Computed properties of Li7Mg (P-6m2)

The starting structure is that of MgCd3 (P6_3/mmc), with half of the Mg replaced by Li and Cd replaced by Li in one ordered arrangement.

How was it computed?
Structure relaxed by PBEsol in our DFT code. Relaxed separately: the machine-learned potential MACE-MPA-0, r2SCAN (VASP) and LDA (VASP).

Computing times, on virtual CPUs of a shared Intel Xeon (Granite Rapids) server
Method | k-points | One run
PBEsol (our DFT code) | 7×7×8 | 34 s on 1 CPU
LDA (VASP) | 7×7×8 | not given
r2SCAN (VASP) | 7×7×8 | not given
MACE-MPA-0 | n/a | under 1 s on 1 CPU
One run is the wall time to compute the 8-atom cell from scratch, at fixed geometry with those k-points, plus any analysis of its bands, orbitals and charges, which differs between methods.

The density of states is a broadened average over interpolated bands, and can be 20% or more from the value at the Fermi level itself. PBEsol: This metal's shear constants change too much with the k-mesh or smearing to give. The k-mesh alone can make changes of about 3% in the density of states, so its trend here is hardly resolved. A review of the runs doubts the volume per atom from PBEsol (our DFT code), LDA (VASP) and r2SCAN (VASP), as the k-mesh, or the interpolation on it, may be too coarse.

What does the calculation predict?
Property | Method and value
Formation energy (eV/atom) | PBEsol gives −0.019, MACE-MPA-0 gives −0.014, r2SCAN gives −0.014, LDA gives −0.025
Volume per atom (Å³) | PBEsol gives 20.10, MACE-MPA-0 gives 20.06, r2SCAN gives 20.77, LDA gives 18.85
Bulk modulus (GPa) | PBEsol gives 16, MACE-MPA-0 gives 17
Density of states at E_F (states/eV per atom) | PBEsol gives 0.49, r2SCAN gives 0.46, LDA gives 0.49
Highest phonon at Γ (cm⁻¹) | PBEsol gives 326, MACE-MPA-0 gives 321

It has no band gap in PBEsol.

What is known of its stability?
At 0 K, PBEsol finds no imaginary vibration at the zone centre.

Where are the atoms?
{"space_group": "P-6m2 (No. 187)", "abc_angstrom": [6.075, 6.075, 5.031], "angles": [90, 90, 120], "sites": [["Li", "1c", 0.3333, 0.6667, 0], ["Li", "3k", 0.1657, 0.3315, 0.5], ["Li", "3j", 0.334, 0.167, 0], ["Mg", "1f", 0.6667, 0.3333, 0.5]]}